Relaxed structures: CuSbS2O8

Biaxial strain was applied to CuSbS2O8 in the (001) plane. Positive strain is tensile. Indices refer to the conventional cell of the ordered crystal (Pm). The atoms and the rest of the lattice relaxed, so that the only stress is the imposed one.

CuSbS2O8 (Pm), -0.8% biaxial strain in the (001) plane, relaxed in PBEsol (VASP):
{"group": "Pm", "cell": {"a": 4.718, "b": 6.596, "c": 4.957, "beta": 98.36}, "sites": [["Cu", "1a", 0.8782, 0, 0.9881], ["O", "1a", 0.2442, 0, 0.2493], ["O", "1a", 0.6046, 0, 0.6496], ["O", "1b", 0.3845, 0.5, 0.9541], ["O", "1b", 0.7794, 0.5, 0.7072], ["O", "2c", 0.1544, 0.1798, 0.6633], ["O", "2c", 0.8182, 0.3176, 0.1491], ["S", "1a", 0.2972, 0, 0.5486], ["S", "1b", 0.706, 0.5, 0.9999], ["Sb", "1b", 0.1607, 0.5, 0.5348]]}

CuSbS2O8 (Pm), -1.6% biaxial strain in the (001) plane, relaxed in PBEsol (VASP):
{"group": "Pm", "cell": {"a": 4.68, "b": 6.543, "c": 4.968, "beta": 97.88}, "sites": [["Cu", "1a", 0.8763, 0, 0.9913], ["O", "1a", 0.2478, 0, 0.2501], ["O", "1a", 0.6087, 0, 0.6483], ["O", "1b", 0.3802, 0.5, 0.9536], ["O", "1b", 0.7788, 0.5, 0.7074], ["O", "2c", 0.1549, 0.1805, 0.6638], ["O", "2c", 0.8156, 0.3161, 0.1483], ["S", "1a", 0.3, 0, 0.5481], ["S", "1b", 0.7037, 0.5, 0.9996], ["Sb", "1b", 0.1636, 0.5, 0.5337]]}

CuSbS2O8 (Pm), -2.4% biaxial strain in the (001) plane, relaxed in PBEsol (VASP):
{"group": "Pm", "cell": {"a": 4.642, "b": 6.49, "c": 4.981, "beta": 97.37}, "sites": [["Cu", "1a", 0.8738, 0, 0.9945], ["O", "1a", 0.2512, 0, 0.2509], ["O", "1a", 0.6131, 0, 0.6467], ["O", "1b", 0.3758, 0.5, 0.9532], ["O", "1b", 0.778, 0.5, 0.7076], ["O", "2c", 0.1557, 0.1811, 0.6645], ["O", "2c", 0.813, 0.3147, 0.1475], ["S", "1a", 0.3029, 0, 0.5476], ["S", "1b", 0.7013, 0.5, 0.9993], ["Sb", "1b", 0.1664, 0.5, 0.5325]]}

CuSbS2O8 (Pm), -2.4% biaxial strain in the (001) plane, other dimensions held, relaxed in PBEsol (VASP):
{"group": "Pm", "cell": {"a": 4.642, "b": 6.49, "c": 4.942, "beta": 98.62}, "sites": [["Cu", "1a", 0.8759, 0, 0.9929], ["O", "1a", 0.2506, 0, 0.2468], ["O", "1a", 0.6173, 0, 0.6453], ["O", "1b", 0.3729, 0.5, 0.9571], ["O", "1b", 0.7711, 0.5, 0.7075], ["O", "2c", 0.1604, 0.181, 0.664], ["O", "2c", 0.8142, 0.3151, 0.1519], ["S", "1a", 0.3045, 0, 0.5469], ["S", "1b", 0.6986, 0.5, 0.0005], ["Sb", "1b", 0.16, 0.5, 0.5277]]}
